Relaxed structures: PbTe

The outermost plane of Pb on both faces of a (001) film of PbTe was replaced by Cd or Sn. The film has 6 atoms in its cell. They relaxed, at the in-plane lattice that an earlier step gave it.

A (001) film of PbTe, about 10 Å thick, relaxed in PBEsol:
6
Lattice="4.5463 0 0 0 4.5463 0 0 0 19.4449" pbc="T T F"
Te 0 0.095 6.537
Pb 2.273 2.369 6.644
Pb 0 0.095 9.722
Te 2.273 2.369 9.722
Pb 2.273 2.369 12.801
Te 0 0.095 12.908

A (001) film of PbTe, about 10 Å thick, with Cd for the outermost Pb, relaxed in PBEsol:
6
Lattice="4.5463 0 0 0 4.5463 0 0 0 19.3578" pbc="T T F"
Te 0 0.095 6.462
Cd 2.273 2.369 6.77
Pb 0 0.095 9.679
Te 2.273 2.369 9.679
Cd 2.273 2.369 12.588
Te 0 0.095 12.896

A (001) film of PbTe, about 10 Å thick, with Sn for the outermost Pb, relaxed in PBEsol:
6
Lattice="4.5463 0 0 0 4.5463 0 0 0 19.3578" pbc="T T F"
Te 0 0.095 6.518
Sn 2.273 2.369 6.668
Pb 0 0.095 9.679
Te 2.273 2.369 9.679
Sn 2.273 2.369 12.69
Te 0 0.095 12.839
